Computed properties of Ag3NbS3Se (R3m)

This crystal was modelled from Cu3NbS3Se (R3m) by replacing Cu by Ag.

How was it computed?
HSE06: hybrid DFT (VASP), gave the structure
r2SCAN: meta-GGA DFT (VASP), relaxed for itself
PET-OMat-S: machine-learned potential, relaxed for itself
TASK: meta-GGA DFT (GPAW), at the HSE06 geometry

Computing times, on virtual CPUs of a shared AMD EPYC server
Method | k-points | One run
HSE06 (VASP) | 3×3×3 | not given
r2SCAN (VASP) | 5×5×5 | not given
TASK (GPAW) | 5×5×5 | 84 s on 4 CPUs
LAK (VASP) | 5×5×5 | not given
DD-PBE0 (VASP) | 3×3×3 | not given
HSE06+BSE (VASP) | 5×5×5 | not given
PET-OMat-S | n/a | under 1 s on 1 CPU
One run is the wall time to compute the 8-atom cell from scratch, at fixed geometry with those k-points, plus any analysis of its bands, orbitals and charges, which differs between methods. One run of DD-PBE0 (VASP) leaves out the run for its permittivity. Semilocal runs correct the energies, forces and stresses of HSE06 (VASP) for a coarse k-mesh, and a single run's time leaves them out. The time of a method with +BSE in its name includes its semilocal bands and screening, but not the run whose gap it borrows.

The formation energy's elemental references include the S8 molecule. TASK is a meta-GGA for band gaps, whose exchange depends strongly on the kinetic energy density, with LDA correlation. The HSE06 k-mesh is coarse, which can put its gap about 0.05 eV off.

Where are the atoms?
The crystal is trigonal (R3m). Its primitive cell in extended XYZ format, in Å:
8
Lattice="4.3978 2.5391 3.4734 -4.3978 2.5391 3.4734 0 -5.0782 3.4734" pbc="T T T"
S 2.514 -1.452 7.928
S 0 2.903 7.928
S -2.514 -1.452 7.928
Ag -2.206 1.274 3.494
Ag 0 -2.547 3.494
Ag 2.206 1.274 3.494
Se 0 0 4.229
Nb 0 0 1.762

What does the calculation predict?
Property | Method and value
Band gap (eV) | HSE06 gives 2.50, r2SCAN gives 1.78, TASK gives 2.08
Formation energy (eV/atom) | HSE06 gives −0.582, r2SCAN gives −0.560, PET-OMat-S gives −0.485
Volume per atom (Å³) | HSE06 gives 29.09, r2SCAN gives 28.06, PET-OMat-S gives 28.54
Bulk modulus (GPa) | PET-OMat-S gives 24
Harmonic-mean electron mass (m_e) | r2SCAN gives 1.332
Harmonic-mean hole mass (m_e) | r2SCAN gives 0.74

In HSE06 the gap is indirect. Excitons were added by the Bethe-Salpeter equation (HSE06+BSE, in VASP), on r2SCAN bands moved rigidly to the gap of HSE06. In tests, such excitons' binding energies lay 10 to 90% above those of published calculations. The ions are held still. In a polar crystal their screening weakens the real binding, at times severalfold if it is well under 1 eV. In HSE06+BSE, the lowest direct exciton's binding energy is 0.77 eV. The binding energy counts from the smallest direct gap, and that exciton is dark or weak.

What is known of its stability?
At 0 K, PET-OMat-S finds no imaginary vibration in a supercell of 64 atoms.